Relaxed structures: NiZnTi2O6

A uniaxial stress strained NiZnTi2O6 along [1-100]. Positive strain is tensile. The atoms and the rest of the lattice relaxed, so that the only stress is the imposed one.

NiZnTi2O6 (R3), spin-polarized, relaxed in PBEsol (VASP):
{"group": "R3", "cell": {"a": 5.036, "c": 13.694}, "sites": [["Ni", "3a", 0, 0, 0.65], ["O", "9b", 0.0191, 0.3748, 0.4178], ["O", "9b", 0.0267, 0.675, 0.9115], ["Ti", "3a", 0, 0, 0.1463], ["Ti", "3a", 0, 0, 0.8562], ["Zn", "3a", 0, 0, 0.3594]]}

NiZnTi2O6 (R3), -1% uniaxial strain along [1-100], spin-polarized, relaxed in PBEsol (VASP):
10
Lattice="-1.4356 2.5294 -4.5773 2.8817 0.0011 -4.5799 -1.4357 -2.5274 -4.5762" pbc="T T T"
Ti 0.016 0.006 -11.758
Ni 0.004 0.003 -8.93
O -1.465 -0.959 -7.937
O 1.554 -0.817 -7.94
O -0.073 1.776 -7.946
O 0.086 -1.846 -5.736
O -1.609 0.855 -5.739
O 1.537 1.004 -5.741
Zn 0.009 -0.006 -4.929
Ti -0.007 -0.001 -2.009

NiZnTi2O6 (R3), -2% uniaxial strain along [1-100], spin-polarized, relaxed in PBEsol (VASP):
10
Lattice="-1.4184 2.541 -4.5908 2.8553 0.0021 -4.5954 -1.4184 -2.5368 -4.5885" pbc="T T T"
Ti 0.03 0.012 -11.792
Ni 0.007 0.007 -8.961
O -1.44 -0.965 -7.957
O 1.537 -0.821 -7.964
O -0.068 1.786 -7.975
O 0.087 -1.852 -5.752
O -1.583 0.863 -5.757
O 1.521 1.016 -5.762
Zn 0.016 -0.013 -4.938
Ti -0.014 -0.002 -2.016

NiZnTi2O6 (R3), -3% uniaxial strain along [1-100], spin-polarized, relaxed in PBEsol (VASP):
10
Lattice="-1.4017 2.5527 -4.6051 2.8285 0.0034 -4.611 -1.4015 -2.5457 -4.6013" pbc="T T T"
Ti 0.043 0.019 -11.828
Ni 0.008 0.011 -8.992
O -1.417 -0.972 -7.978
O 1.519 -0.825 -7.988
O -0.062 1.795 -8.004
O 0.088 -1.856 -5.768
O -1.559 0.872 -5.777
O 1.505 1.029 -5.783
Zn 0.023 -0.018 -4.946
Ti -0.021 -0.003 -2.023

NiZnTi2O6 (R3), -3% uniaxial strain along [1-100], other dimensions held, spin-polarized, relaxed in PBEsol (VASP):
10
Lattice="-1.4101 2.5178 -4.5646 2.8201 0 -4.5646 -1.4101 -2.5178 -4.5646" pbc="T T T"
Ti 0.015 0.007 -11.722
Ni -0.006 0.005 -8.91
O -1.427 -0.964 -7.917
O 1.506 -0.811 -7.919
O -0.077 1.758 -7.931
O 0.079 -1.834 -5.716
O -1.573 0.851 -5.724
O 1.493 1.009 -5.721
Zn 0.008 -0.017 -4.902
Ti -0.018 -0.003 -2.007
